Relaxed structures: Y3Ir2Pd

One point defect at a time was put into Y3Ir2Pd: Pd-on-Y antisite (8-fold site); Ir vacancy; Pd-on-Ir antisite. The perfect cell has 24 atoms. Its lattice was held, and the atoms relaxed.

Y3Ir2Pd (Cmmm), relaxed in PBEsol:
{"group": "Cmmm", "cell": {"a": 4.86, "b": 14.571, "c": 3.355}, "sites": [["Ir", "4j", 0, 0.1649, 0.5], ["Pd", "2c", 0, 0.5, 0.5], ["Y", "2a", 0, 0, 0], ["Y", "4i", 0, 0.3298, 0]]}

Y3Ir2Pd (Cmmm), relaxed in r2SCAN+SOC:
{"group": "Cmmm", "cell": {"a": 4.908, "b": 14.726, "c": 3.383}, "sites": [["Ir", "4j", 0, 0.165, 0.5], ["Pd", "2c", 0, 0.5, 0.5], ["Y", "2a", 0, 0, 0], ["Y", "4i", 0, 0.3297, 0]]}

A neutral Pd-on-Y antisite (8-fold site) in Y3Ir2Pd (Cmmm), 24-atom cell, relaxed in r2SCAN:
{"group": "C2/m", "cell": {"a": 8.36, "b": 14.714, "c": 8.36, "beta": 108.12}, "sites": [["Ir", "8j", 0.1275, 0.3372, 0.3716], ["Ir", "8j", 0.1292, 0.1734, 0.8722], ["Pd", "2a", 0, 0, 0], ["Pd", "4i", 0.0986, 0.5, 0.8637], ["Pd", "4i", 0.1355, 0, 0.4069], ["Y", "2d", 0, 0.5, 0.5], ["Y", "4g", 0, 0.3292, 0], ["Y", "4h", 0, 0.1808, 0.5], ["Y", "4i", 0.2228, 0, 0.7726], ["Y", "8j", 0.234, 0.1577, 0.2381]]}

A neutral Pd-on-Y antisite (8-fold site) in Y3Ir2Pd (Cmmm), 24-atom cell, relaxed in PBEsol:
{"group": "C2/m", "cell": {"a": 8.285, "b": 14.571, "c": 8.285, "beta": 108.17}, "sites": [["Ir", "8j", 0.1273, 0.337, 0.3714], ["Ir", "8j", 0.129, 0.1732, 0.8727], ["Pd", "2a", 0, 0, 0], ["Pd", "4i", 0.1004, 0.5, 0.8644], ["Pd", "4i", 0.1345, 0, 0.4049], ["Y", "2d", 0, 0.5, 0.5], ["Y", "4g", 0, 0.3295, 0], ["Y", "4h", 0, 0.1799, 0.5], ["Y", "4i", 0.2242, 0, 0.7718], ["Y", "8j", 0.2347, 0.1577, 0.2388]]}

A neutral Pd-on-Y antisite (8-fold site) in Y3Ir2Pd (Cmmm), 24-atom cell, relaxed in r2SCAN+SOC:
{"group": "C2/m", "cell": {"a": 8.358, "b": 14.726, "c": 8.358, "beta": 108.08}, "sites": [["Ir", "8j", 0.1274, 0.337, 0.3716], ["Ir", "8j", 0.1288, 0.1732, 0.8727], ["Pd", "2a", 0, 0, 0], ["Pd", "4i", 0.099, 0.5, 0.8636], ["Pd", "4i", 0.1357, 0, 0.4064], ["Y", "2d", 0, 0.5, 0.5], ["Y", "4g", 0, 0.3294, 0], ["Y", "4h", 0, 0.1802, 0.5], ["Y", "4i", 0.2232, 0, 0.7724], ["Y", "8j", 0.2348, 0.1581, 0.2387]]}

A neutral Ir vacancy in Y3Ir2Pd (Cmmm), 24-atom cell, relaxed in r2SCAN:
23
Lattice="-4.9069 0 6.7688 4.9069 0 6.7688 2.4534 7.3569 3.3844" pbc="T T T"
Y 0.005 0.011 3.392
Y 2.442 2.515 3.375
Y 2.458 7.356 3.396
Ir 0 2.436 5.077
Ir 2.464 4.939 5.066
Y -0.005 0.011 6.761
Y -2.442 2.515 6.778
Y 2.447 2.512 6.769
Y 0 4.849 6.772
Pd -2.453 0.006 8.461
Pd 2.453 0.005 8.461
Ir 0.011 2.429 8.456
Ir 4.896 2.429 8.465
Ir -2.453 4.94 8.461
Ir 2.453 4.934 8.461
Pd 0.001 7.322 8.469
Pd 4.906 7.322 8.453
Y 4.906 4.849 10.149
Y 2.46 2.512 10.153
Y 0 4.833 10.155
Ir 2.442 4.939 11.856
Y 0 4.833 13.535
Y 2.449 7.356 13.526

A neutral Ir vacancy in Y3Ir2Pd (Cmmm), 24-atom cell, relaxed in PBEsol:
23
Lattice="-4.8599 0 6.7103 4.8599 0 6.7103 2.43 7.2856 3.3552" pbc="T T T"
Y 0.003 0.003 0.007
Y 2.422 2.488 3.348
Y 0.003 0.009 3.361
Ir 0 2.414 5.033
Ir 2.437 4.898 5.02
Y -0.003 0.009 6.705
Y -2.422 2.488 6.717
Y 2.427 2.486 6.707
Y 0 4.807 6.713
Pd -2.43 0.002 8.388
Pd 2.43 0.011 8.388
Ir 0.011 2.406 8.371
Ir 4.849 2.406 8.405
Ir -2.43 4.891 8.388
Ir 2.43 4.88 8.388
Pd 0.009 7.244 8.399
Pd 4.851 7.244 8.377
Y -0.003 0.003 10.059
Y 2.433 2.486 10.069
Y -0.001 4.786 10.069
Y 4.86 4.807 10.063
Ir 2.423 4.898 11.756
Y 0.001 4.786 13.417

A neutral Ir vacancy in Y3Ir2Pd (Cmmm), 24-atom cell, relaxed in r2SCAN+SOC:
23
Lattice="-4.9081 0 6.7651 4.9081 0 6.7651 2.454 7.3631 3.3825" pbc="T T T"
Y 0.004 0.002 0.013
Y 0.004 0.012 3.391
Y 2.444 2.517 3.374
Ir 0 2.441 5.074
Ir 2.462 4.946 5.063
Y -0.004 0.012 6.756
Y -2.444 2.517 6.774
Y 2.449 2.514 6.764
Y 0.001 4.855 6.769
Ir 0.011 2.433 8.446
Pd 4.907 7.324 8.447
Pd -2.454 0.003 8.456
Pd 2.454 0.007 8.456
Ir 4.897 2.433 8.466
Ir -2.454 4.944 8.456
Ir 2.454 4.934 8.456
Pd 0.001 7.324 8.466
Y -0.004 0.002 10.135
Y 2.459 2.514 10.148
Y 4.907 4.855 10.144
Y 0 4.835 10.151
Ir 2.446 4.946 11.85
Y 0 4.835 13.527

A neutral Pd-on-Ir antisite in Y3Ir2Pd (Cmmm), 24-atom cell, relaxed in r2SCAN:
24
Lattice="-4.9069 0 6.7688 4.9069 0 6.7688 2.4534 7.3569 3.3844" pbc="T T T"
Y 0 0.003 3.39
Y 2.424 2.51 3.371
Y 2.453 7.328 3.404
Pd -2.46 0.003 5.073
Pd 2.46 0.003 5.08
Ir 0 2.43 5.077
Ir 2.46 4.924 5.079
Y 0 0.003 6.763
Y -2.424 2.51 6.783
Y 2.425 2.508 6.782
Y 0.003 4.852 6.769
Y 4.903 4.869 6.783
Ir 4.906 2.424 8.443
Pd -2.453 0.007 8.461
Pd 2.453 0.009 8.461
Ir 0 2.424 8.479
Ir -2.453 4.931 8.461
Ir 2.453 4.93 8.461
Y 2.482 2.508 10.14
Y 0.004 4.869 10.139
Y 4.904 4.852 10.153
Pd 0 2.417 11.845
Ir 2.447 4.924 11.843
Y 2.454 7.328 13.518

A neutral Pd-on-Ir antisite in Y3Ir2Pd (Cmmm), 24-atom cell, relaxed in PBEsol:
24
Lattice="-4.8599 0 6.7103 4.8599 0 6.7103 2.43 7.2856 3.3552" pbc="T T T"
Y 2.402 2.483 3.342
Y 0 0.003 3.36
Y 2.429 7.258 3.373
Pd -2.435 0.004 5.029
Pd 2.435 0.004 5.036
Ir 0 2.408 5.033
Ir 2.437 4.875 5.036
Y 0 0.003 6.706
Y -2.402 2.483 6.723
Y 2.403 2.481 6.723
Y 0.003 4.808 6.71
Y 4.857 4.824 6.724
Pd -2.43 0.006 8.388
Pd 2.43 0.008 8.388
Ir 0 2.402 8.404
Ir 4.86 2.402 8.372
Ir -2.43 4.882 8.388
Ir 2.43 4.881 8.388
Y 2.457 2.481 10.053
Y 0.003 4.824 10.052
Y 4.857 4.808 10.066
Pd 0 2.396 11.743
Ir 2.423 4.875 11.74
Y 2.43 7.258 13.403

A neutral Pd-on-Ir antisite in Y3Ir2Pd (Cmmm), 24-atom cell, relaxed in r2SCAN+SOC:
24
Lattice="-4.9081 0 6.7651 4.9081 0 6.7651 2.454 7.3631 3.3825" pbc="T T T"
Y 0 0.003 3.389
Y 2.425 2.511 3.369
Y 2.453 7.336 3.402
Pd -2.459 -0.001 5.071
Pd 2.459 -0.001 5.077
Ir 0 2.434 5.074
Ir 2.459 4.928 5.076
Y 0 0.003 6.759
Y -2.425 2.511 6.778
Y 2.426 2.508 6.778
Y 0.003 4.858 6.765
Y 4.905 4.874 6.778
Ir 4.908 2.429 8.441
Pd -2.454 0.008 8.456
Pd 2.454 0.01 8.456
Ir 0 2.429 8.472
Ir -2.454 4.934 8.456
Ir 2.454 4.93 8.456
Y 2.482 2.508 10.135
Y 0.003 4.874 10.134
Y 4.905 4.858 10.147
Pd 0 2.423 11.839
Ir 2.449 4.928 11.837
Y 2.455 7.336 13.51
